Relaxed structures: Ga4PSb3

In Ga4PSb3, every Ga atom was replaced by Al or In. Each began in the structure of Ga4PSb3, and the atoms and the lattice relaxed within its symmetry.

Ga4PSb3 (P-4m2), relaxed in r2SCAN:
{"group": "P-4m2", "cell": {"a": 4.22, "c": 11.906}, "sites": [["Ga", "2g", 0, 0.5, 0.3936], ["Ga", "2g", 0, 0.5, 0.8686], ["P", "1d", 0, 0, 0.5], ["Sb", "1a", 0, 0, 0], ["Sb", "2f", 0.5, 0.5, 0.2623]]}

Ga4PSb3 (P-4m2), relaxed in r2SCAN+D3(BJ)-ATM:
{"group": "P-4m2", "cell": {"a": 4.203, "c": 11.857}, "sites": [["Ga", "2g", 0, 0.5, 0.3938], ["Ga", "2g", 0, 0.5, 0.8685], ["P", "1d", 0, 0, 0.5], ["Sb", "1a", 0, 0, 0], ["Sb", "2f", 0.5, 0.5, 0.2624]]}

Al4PSb3 (P-4m2), relaxed in r2SCAN+D3(BJ)-ATM:
{"group": "P-4m2", "cell": {"a": 4.229, "c": 11.934}, "sites": [["Al", "2g", 0, 0.5, 0.3956], ["Al", "2g", 0, 0.5, 0.8678], ["P", "1d", 0, 0, 0.5], ["Sb", "1a", 0, 0, 0], ["Sb", "2f", 0.5, 0.5, 0.2639]]}

In4PSb3 (P-4m2), relaxed in r2SCAN:
{"group": "P-4m2", "cell": {"a": 4.524, "c": 12.759}, "sites": [["In", "2g", 0, 0.5, 0.3933], ["In", "2g", 0, 0.5, 0.8685], ["P", "1d", 0, 0, 0.5], ["Sb", "1a", 0, 0, 0], ["Sb", "2f", 0.5, 0.5, 0.2624]]}

In4PSb3 (P-4m2), relaxed in r2SCAN+D3(BJ)-ATM:
{"group": "P-4m2", "cell": {"a": 4.506, "c": 12.702}, "sites": [["In", "2g", 0, 0.5, 0.3935], ["In", "2g", 0, 0.5, 0.8685], ["P", "1d", 0, 0, 0.5], ["Sb", "1a", 0, 0, 0], ["Sb", "2f", 0.5, 0.5, 0.2625]]}

Al4PSb3 (P-4m2), held on the lattice of Ga4PSb3, relaxed in r2SCAN:
{"group": "P-4m2", "cell": {"a": 4.22, "c": 11.906}, "sites": [["Al", "2g", 0, 0.5, 0.3957], ["Al", "2g", 0, 0.5, 0.8678], ["P", "1d", 0, 0, 0.5], ["Sb", "1a", 0, 0, 0], ["Sb", "2f", 0.5, 0.5, 0.2639]]}

Al4PSb3 (P-4m2), held on the lattice of Ga4PSb3, relaxed in PBEsol:
{"group": "P-4m2", "cell": {"a": 4.208, "c": 11.852}, "sites": [["Al", "2g", 0, 0.5, 0.3963], ["Al", "2g", 0, 0.5, 0.8676], ["P", "1d", 0, 0, 0.5], ["Sb", "1a", 0, 0, 0], ["Sb", "2f", 0.5, 0.5, 0.2643]]}

Al4PSb3 (P-4m2), held on the lattice of Ga4PSb3, relaxed in r2SCAN+D3(BJ)-ATM:
{"group": "P-4m2", "cell": {"a": 4.203, "c": 11.857}, "sites": [["Al", "2g", 0, 0.5, 0.3959], ["Al", "2g", 0, 0.5, 0.8677], ["P", "1d", 0, 0, 0.5], ["Sb", "1a", 0, 0, 0], ["Sb", "2f", 0.5, 0.5, 0.264]]}
